Crystal record: CaLaIr3Rh (R-3m)

CaLaIr3Rh was built from Sr2Ir3Rh (R-3m) by replacing 50% of the Sr by Ca in an ordered pattern, then rearranging the Ca and Sr atoms into a pattern of space group R-3m, then replacing Sr by La.

r2SCAN: meta-GGA DFT (VASP), gave the structure
HSE06: hybrid DFT (VASP), at the r2SCAN geometry
PBEsol: plane-wave DFT (VASP), relaxed for itself
PET-MAD-S 1.6: machine-learned potential, relaxed for itself

Computing times, on virtual CPUs of a shared Intel Xeon server
Method | k-points | One run
r2SCAN (VASP) | 7×7×7 | not given
r2SCAN (GPAW) | 7×7×7 | 2 h on 8 CPUs
PBEsol (VASP) | 7×7×7 | not given
LAK (VASP) | 7×7×7 | not given
HSE06 (VASP) | 6×6×6 | not given
PET-MAD-S 1.6 | n/a | under 1 s on 1 CPU
One run is the wall time to compute the 12-atom cell from scratch, at fixed geometry with those k-points, plus any analysis of its bands, orbitals and charges, which differs between methods. HSE06 (VASP) takes its exact exchange from every second k-point along each axis.

HSE06 tends to make a metal's bands too wide and its moments too large, so a GGA is often nearer to measurement. The density of states is a broadened average over interpolated bands, and can be 20% or more from the value at the Fermi level itself.

data_CaLaIr3Rh
_symmetry_space_group_name_H-M 'R-3m'
_symmetry_Int_Tables_number 166
_cell_length_a 5.369
_cell_length_b 5.369
_cell_length_c 26.649
_cell_angle_alpha 90
_cell_angle_beta 90
_cell_angle_gamma 120
loop_
_atom_site_label
_atom_site_fract_x
_atom_site_fract_y
_atom_site_fract_z
Ca1 0 0 0.0601
La1 0 0 0.4362
Rh1 0 0 0.2504
Ir1 0 0.5 0.5
Ir2 0 0.5 0

Method | Formation energy (eV/atom) | Volume per atom (Å³) | Bulk modulus (GPa) | Density of states within 0.4 eV of E_F (states/eV per atom)
r2SCAN | −0.664 | 18.48 | n/a | 0.75
HSE06 | n/a | n/a | n/a | 0.51
PBEsol | −0.560 | 18.03 | n/a | 0.81
PET-MAD-S 1.6 | −0.632 | 18.44 | 155 | n/a

It has no band gap in r2SCAN, and the states at the Fermi level are mainly Ir d. It has none in HSE06 either.

At 0 K, PET-MAD-S 1.6 finds no imaginary vibration in a supercell of 48 atoms.